Relaxed structures: TiSi2

Films of TiSi2 with (001) faces were cut to different thicknesses. Each has the bulk's composition, and bare surfaces. The in-plane lattice was held at the bulk's, and all atoms relaxed.

The (001) surface of TiSi2 (Fddd), 4.2 Å film, relaxed in PBEsol (VASP):
6
Lattice="4.7338 -0.0007 0 -2.3389 4.1156 0 0 0 15.1244" pbc="T T F"
Si 0.01 1.534 6.458
Si 2.385 2.581 6.458
Ti 2.367 0 6.656
Ti 0 0 8.469
Si 2.377 1.534 8.666
Si 0.018 2.581 8.666
